Relaxed structures: MgPdNiIn

In MgPdNiIn, every Mg atom was replaced by Al, Zn or Cd. Each began in the structure of MgPdNiIn, and the atoms and the lattice relaxed within its symmetry.

MgPdNiIn (F-43m), relaxed in BLYP (VASP):
{"group": "F-43m", "cell": {"a": 6.462}, "sites": [["In", "4b", 0, 0, 0.5], ["Mg", "4a", 0, 0, 0], ["Ni", "4c", 0.25, 0.25, 0.25], ["Pd", "4d", 0.25, 0.25, 0.75]]}

MgPdNiIn (F-43m), relaxed in SOGGA11 (VASP):
{"group": "F-43m", "cell": {"a": 6.437}, "sites": [["In", "4b", 0, 0, 0.5], ["Mg", "4a", 0, 0, 0], ["Ni", "4c", 0.25, 0.25, 0.25], ["Pd", "4d", 0.25, 0.25, 0.75]]}

MgPdNiIn (F-43m), relaxed in LAK (VASP):
{"group": "F-43m", "cell": {"a": 6.404}, "sites": [["In", "4b", 0, 0, 0.5], ["Mg", "4a", 0, 0, 0], ["Ni", "4c", 0.25, 0.25, 0.25], ["Pd", "4d", 0.25, 0.25, 0.75]]}

MgPdNiIn (F-43m), relaxed in HSEsol (our DFT code):
{"group": "F-43m", "cell": {"a": 6.234}, "sites": [["In", "4b", 0, 0, 0.5], ["Mg", "4a", 0, 0, 0], ["Ni", "4c", 0.25, 0.25, 0.25], ["Pd", "4d", 0.25, 0.25, 0.75]]}

MgPdNiIn (F-43m), relaxed in HSE06 (our DFT code):
{"group": "F-43m", "cell": {"a": 6.299}, "sites": [["In", "4b", 0, 0, 0.5], ["Mg", "4a", 0, 0, 0], ["Ni", "4c", 0.25, 0.25, 0.25], ["Pd", "4d", 0.25, 0.25, 0.75]]}

AlPdNiIn (F-43m), relaxed in PBEsol (our DFT code):
{"group": "F-43m", "cell": {"a": 6.163}, "sites": [["Al", "4a", 0, 0, 0], ["In", "4b", 0, 0, 0.5], ["Ni", "4c", 0.25, 0.25, 0.25], ["Pd", "4d", 0.25, 0.25, 0.75]]}

AlPdNiIn (F-43m), relaxed in BLYP (VASP):
{"group": "F-43m", "cell": {"a": 6.361}, "sites": [["Al", "4a", 0, 0, 0], ["In", "4b", 0, 0, 0.5], ["Ni", "4c", 0.25, 0.25, 0.25], ["Pd", "4d", 0.25, 0.25, 0.75]]}

AlPdNiIn (F-43m), relaxed in SOGGA11 (VASP):
{"group": "F-43m", "cell": {"a": 6.312}, "sites": [["Al", "4a", 0, 0, 0], ["In", "4b", 0, 0, 0.5], ["Ni", "4c", 0.25, 0.25, 0.25], ["Pd", "4d", 0.25, 0.25, 0.75]]}

AlPdNiIn (F-43m), relaxed in LAK (VASP):
{"group": "F-43m", "cell": {"a": 6.294}, "sites": [["Al", "4a", 0, 0, 0], ["In", "4b", 0, 0, 0.5], ["Ni", "4c", 0.25, 0.25, 0.25], ["Pd", "4d", 0.25, 0.25, 0.75]]}

AlPdNiIn (F-43m), relaxed in HSEsol (our DFT code):
{"group": "F-43m", "cell": {"a": 6.132}, "sites": [["Al", "4a", 0, 0, 0], ["In", "4b", 0, 0, 0.5], ["Ni", "4c", 0.25, 0.25, 0.25], ["Pd", "4d", 0.25, 0.25, 0.75]]}

AlPdNiIn (F-43m), relaxed in HSE06 (our DFT code):
{"group": "F-43m", "cell": {"a": 6.189}, "sites": [["Al", "4a", 0, 0, 0], ["In", "4b", 0, 0, 0.5], ["Ni", "4c", 0.25, 0.25, 0.25], ["Pd", "4d", 0.25, 0.25, 0.75]]}

ZnPdNiIn (F-43m), relaxed in BLYP (VASP):
{"group": "F-43m", "cell": {"a": 6.377}, "sites": [["In", "4b", 0, 0, 0.5], ["Ni", "4c", 0.25, 0.25, 0.25], ["Pd", "4d", 0.25, 0.25, 0.75], ["Zn", "4a", 0, 0, 0]]}

ZnPdNiIn (F-43m), relaxed in SOGGA11 (VASP):
{"group": "F-43m", "cell": {"a": 6.324}, "sites": [["In", "4b", 0, 0, 0.5], ["Ni", "4c", 0.25, 0.25, 0.25], ["Pd", "4d", 0.25, 0.25, 0.75], ["Zn", "4a", 0, 0, 0]]}

ZnPdNiIn (F-43m), relaxed in LAK (VASP):
{"group": "F-43m", "cell": {"a": 6.312}, "sites": [["In", "4b", 0, 0, 0.5], ["Ni", "4c", 0.25, 0.25, 0.25], ["Pd", "4d", 0.25, 0.25, 0.75], ["Zn", "4a", 0, 0, 0]]}

ZnPdNiIn (F-43m), relaxed in HSEsol (our DFT code):
{"group": "F-43m", "cell": {"a": 6.117}, "sites": [["In", "4b", 0, 0, 0.5], ["Ni", "4c", 0.25, 0.25, 0.25], ["Pd", "4d", 0.25, 0.25, 0.75], ["Zn", "4a", 0, 0, 0]]}

ZnPdNiIn (F-43m), relaxed in HSE06 (our DFT code):
{"group": "F-43m", "cell": {"a": 6.189}, "sites": [["In", "4b", 0, 0, 0.5], ["Ni", "4c", 0.25, 0.25, 0.25], ["Pd", "4d", 0.25, 0.25, 0.75], ["Zn", "4a", 0, 0, 0]]}

CdPdNiIn (F-43m), relaxed in PBEsol (our DFT code):
{"group": "F-43m", "cell": {"a": 6.324}, "sites": [["Cd", "4a", 0, 0, 0], ["In", "4b", 0, 0, 0.5], ["Ni", "4c", 0.25, 0.25, 0.25], ["Pd", "4d", 0.25, 0.25, 0.75]]}

CdPdNiIn (F-43m), relaxed in BLYP (VASP):
{"group": "F-43m", "cell": {"a": 6.586}, "sites": [["Cd", "4a", 0, 0, 0], ["In", "4b", 0, 0, 0.5], ["Ni", "4c", 0.25, 0.25, 0.25], ["Pd", "4d", 0.25, 0.25, 0.75]]}

CdPdNiIn (F-43m), relaxed in SOGGA11 (VASP):
{"group": "F-43m", "cell": {"a": 6.514}, "sites": [["Cd", "4a", 0, 0, 0], ["In", "4b", 0, 0, 0.5], ["Ni", "4c", 0.25, 0.25, 0.25], ["Pd", "4d", 0.25, 0.25, 0.75]]}

CdPdNiIn (F-43m), relaxed in LAK (VASP):
{"group": "F-43m", "cell": {"a": 6.535}, "sites": [["Cd", "4a", 0, 0, 0], ["In", "4b", 0, 0, 0.5], ["Ni", "4c", 0.25, 0.25, 0.25], ["Pd", "4d", 0.25, 0.25, 0.75]]}

CdPdNiIn (F-43m), relaxed in HSEsol (our DFT code):
{"group": "F-43m", "cell": {"a": 6.299}, "sites": [["Cd", "4a", 0, 0, 0], ["In", "4b", 0, 0, 0.5], ["Ni", "4c", 0.25, 0.25, 0.25], ["Pd", "4d", 0.25, 0.25, 0.75]]}

CdPdNiIn (F-43m), relaxed in HSE06 (our DFT code):
{"group": "F-43m", "cell": {"a": 6.376}, "sites": [["Cd", "4a", 0, 0, 0], ["In", "4b", 0, 0, 0.5], ["Ni", "4c", 0.25, 0.25, 0.25], ["Pd", "4d", 0.25, 0.25, 0.75]]}

CdPdNiIn (F-43m), held on the lattice of MgPdNiIn, spin-polarized, relaxed in r2SCAN (our DFT code):
{"group": "F-43m", "cell": {"a": 6.29}, "sites": [["Cd", "4a", 0, 0, 0], ["In", "4b", 0, 0, 0.5], ["Ni", "4c", 0.25, 0.25, 0.25], ["Pd", "4d", 0.25, 0.25, 0.75]]}

CdPdNiIn (F-43m), held on the lattice of MgPdNiIn, spin-polarized, relaxed in PBEsol (our DFT code):
{"group": "F-43m", "cell": {"a": 6.262}, "sites": [["Cd", "4a", 0, 0, 0], ["In", "4b", 0, 0, 0.5], ["Ni", "4c", 0.25, 0.25, 0.25], ["Pd", "4d", 0.25, 0.25, 0.75]]}

CdPdNiIn (F-43m), held on the lattice of MgPdNiIn, spin-polarized, relaxed in BLYP (VASP):
{"group": "F-43m", "cell": {"a": 6.462}, "sites": [["Cd", "4a", 0, 0, 0], ["In", "4b", 0, 0, 0.5], ["Ni", "4c", 0.25, 0.25, 0.25], ["Pd", "4d", 0.25, 0.25, 0.75]]}

CdPdNiIn (F-43m), held on the lattice of MgPdNiIn, spin-polarized, relaxed in SOGGA11 (VASP):
{"group": "F-43m", "cell": {"a": 6.437}, "sites": [["Cd", "4a", 0, 0, 0], ["In", "4b", 0, 0, 0.5], ["Ni", "4c", 0.25, 0.25, 0.25], ["Pd", "4d", 0.25, 0.25, 0.75]]}

CdPdNiIn (F-43m), held on the lattice of MgPdNiIn, spin-polarized, relaxed in LAK (VASP):
{"group": "F-43m", "cell": {"a": 6.404}, "sites": [["Cd", "4a", 0, 0, 0], ["In", "4b", 0, 0, 0.5], ["Ni", "4c", 0.25, 0.25, 0.25], ["Pd", "4d", 0.25, 0.25, 0.75]]}
